Relaxed structures: Ni2Cu3

A uniaxial stress strained Ni2Cu3 along [110]. Positive strain is tensile. Indices refer to the conventional cell of the ordered crystal (I4/mmm). On the cubic axes of the simpler crystal in which Ni and Cu aren't told apart, [110] is of the type <100>. The atoms and the rest of the lattice relaxed, so that the only stress is the imposed one.

Ni2Cu3 (I4/mmm), +1% uniaxial strain along [110], relaxed in PBEsol (VASP):
{"group": "Fmmm", "cell": {"a": 3.497, "b": 3.546, "c": 17.6}, "sites": [["Cu", "4a", 0, 0, 0], ["Cu", "8i", 0, 0, 0.1985], ["Ni", "8i", 0, 0, 0.4004]]}

Ni2Cu3 (I4/mmm), +2% uniaxial strain along [110], relaxed in PBEsol (VASP):
{"group": "Fmmm", "cell": {"a": 3.484, "b": 3.581, "c": 17.532}, "sites": [["Cu", "4a", 0, 0, 0], ["Cu", "8i", 0, 0, 0.1985], ["Ni", "8i", 0, 0, 0.4004]]}

Ni2Cu3 (I4/mmm), +3% uniaxial strain along [110], relaxed in PBEsol (VASP):
{"group": "Fmmm", "cell": {"a": 3.473, "b": 3.616, "c": 17.465}, "sites": [["Cu", "4a", 0, 0, 0], ["Cu", "8i", 0, 0, 0.1985], ["Ni", "8i", 0, 0, 0.4004]]}

Ni2Cu3 (I4/mmm), +3% uniaxial strain along [110], other dimensions held, relaxed in PBEsol (VASP):
{"group": "Fmmm", "cell": {"a": 3.511, "b": 3.616, "c": 17.672}, "sites": [["Cu", "4a", 0, 0, 0], ["Cu", "8i", 0, 0, 0.1984], ["Ni", "8i", 0, 0, 0.4004]]}
